Relaxed structures: Au3Cu

In Au3Cu, one Cu atom in 8 was replaced by Fe, Pd or Cd. All runs used one cell of 32 atoms, in which the atoms and the lattice relaxed.

Fe substituting for Cu in Au3Cu (Pm-3m), 1 in 8, spin-polarized, relaxed in r2SCAN:
{"group": "Pm-3m", "cell": {"a": 8.033}, "sites": [["Au", "12i", 0, 0.2502, 0.2502], ["Au", "12j", 0.2502, 0.2502, 0.5], ["Cu", "1b", 0.5, 0.5, 0.5], ["Cu", "3c", 0, 0.5, 0.5], ["Cu", "3d", 0, 0, 0.5], ["Fe", "1a", 0, 0, 0]]}

Fe substituting for Cu in Au3Cu (Pm-3m), 1 in 8, spin-polarized, relaxed in PBEsol:
{"group": "Pm-3m", "cell": {"a": 7.958}, "sites": [["Au", "12i", 0, 0.25, 0.25], ["Au", "12j", 0.2501, 0.2501, 0.5], ["Cu", "1b", 0.5, 0.5, 0.5], ["Cu", "3c", 0, 0.5, 0.5], ["Cu", "3d", 0, 0, 0.5], ["Fe", "1a", 0, 0, 0]]}

Fe substituting for Cu in Au3Cu (Pm-3m), 1 in 8, spin-polarized, relaxed in r2SCAN+rVV10:
{"group": "Pm-3m", "cell": {"a": 7.989}, "sites": [["Au", "12i", 0, 0.2503, 0.2503], ["Au", "12j", 0.2502, 0.2502, 0.5], ["Cu", "1b", 0.5, 0.5, 0.5], ["Cu", "3c", 0, 0.5, 0.5], ["Cu", "3d", 0, 0, 0.5], ["Fe", "1a", 0, 0, 0]]}

Fe substituting for Cu in Au3Cu (Pm-3m), 1 in 8, spin-polarized, relaxed in HSE06:
{"group": "Pm-3m", "cell": {"a": 8.06}, "sites": [["Au", "12i", 0, 0.2501, 0.2501], ["Au", "12j", 0.2502, 0.2502, 0.5], ["Cu", "1b", 0.5, 0.5, 0.5], ["Cu", "3c", 0, 0.5, 0.5], ["Cu", "3d", 0, 0, 0.5], ["Fe", "1a", 0, 0, 0]]}

Pd substituting for Cu in Au3Cu (Pm-3m), 1 in 8, relaxed in r2SCAN:
{"group": "Pm-3m", "cell": {"a": 8.038}, "sites": [["Au", "12i", 0, 0.2526, 0.2526], ["Au", "12j", 0.2504, 0.2504, 0.5], ["Cu", "1b", 0.5, 0.5, 0.5], ["Cu", "3c", 0, 0.5, 0.5], ["Cu", "3d", 0, 0, 0.5], ["Pd", "1a", 0, 0, 0]]}

Pd substituting for Cu in Au3Cu (Pm-3m), 1 in 8, relaxed in PBEsol:
{"group": "Pm-3m", "cell": {"a": 7.965}, "sites": [["Au", "12i", 0, 0.2524, 0.2524], ["Au", "12j", 0.2504, 0.2504, 0.5], ["Cu", "1b", 0.5, 0.5, 0.5], ["Cu", "3c", 0, 0.5, 0.5], ["Cu", "3d", 0, 0, 0.5], ["Pd", "1a", 0, 0, 0]]}

Pd substituting for Cu in Au3Cu (Pm-3m), 1 in 8, relaxed in r2SCAN+rVV10:
{"group": "Pm-3m", "cell": {"a": 7.994}, "sites": [["Au", "12i", 0, 0.2525, 0.2525], ["Au", "12j", 0.2504, 0.2504, 0.5], ["Cu", "1b", 0.5, 0.5, 0.5], ["Cu", "3c", 0, 0.5, 0.5], ["Cu", "3d", 0, 0, 0.5], ["Pd", "1a", 0, 0, 0]]}

Pd substituting for Cu in Au3Cu (Pm-3m), 1 in 8, relaxed in HSE06:
{"group": "Pm-3m", "cell": {"a": 8.059}, "sites": [["Au", "12i", 0, 0.2521, 0.2521], ["Au", "12j", 0.2503, 0.2503, 0.5], ["Cu", "1b", 0.5, 0.5, 0.5], ["Cu", "3c", 0, 0.5, 0.5], ["Cu", "3d", 0, 0, 0.5], ["Pd", "1a", 0, 0, 0]]}

Cd substituting for Cu in Au3Cu (Pm-3m), 1 in 8, relaxed in r2SCAN:
{"group": "Pm-3m", "cell": {"a": 8.064}, "sites": [["Au", "12i", 0, 0.2545, 0.2545], ["Au", "12j", 0.2512, 0.2512, 0.5], ["Cd", "1a", 0, 0, 0], ["Cu", "1b", 0.5, 0.5, 0.5], ["Cu", "3c", 0, 0.5, 0.5], ["Cu", "3d", 0, 0, 0.5]]}

Cd substituting for Cu in Au3Cu (Pm-3m), 1 in 8, relaxed in PBEsol:
{"group": "Pm-3m", "cell": {"a": 7.991}, "sites": [["Au", "12i", 0, 0.2543, 0.2543], ["Au", "12j", 0.2512, 0.2512, 0.5], ["Cd", "1a", 0, 0, 0], ["Cu", "1b", 0.5, 0.5, 0.5], ["Cu", "3c", 0, 0.5, 0.5], ["Cu", "3d", 0, 0, 0.5]]}

Cd substituting for Cu in Au3Cu (Pm-3m), 1 in 8, relaxed in r2SCAN+rVV10:
{"group": "Pm-3m", "cell": {"a": 8.019}, "sites": [["Au", "12i", 0, 0.2544, 0.2544], ["Au", "12j", 0.2511, 0.2511, 0.5], ["Cd", "1a", 0, 0, 0], ["Cu", "1b", 0.5, 0.5, 0.5], ["Cu", "3c", 0, 0.5, 0.5], ["Cu", "3d", 0, 0, 0.5]]}

Cd substituting for Cu in Au3Cu (Pm-3m), 1 in 8, relaxed in HSE06:
{"group": "Pm-3m", "cell": {"a": 8.089}, "sites": [["Au", "12i", 0, 0.2542, 0.2542], ["Au", "12j", 0.251, 0.251, 0.5], ["Cd", "1a", 0, 0, 0], ["Cu", "1b", 0.5, 0.5, 0.5], ["Cu", "3c", 0, 0.5, 0.5], ["Cu", "3d", 0, 0, 0.5]]}
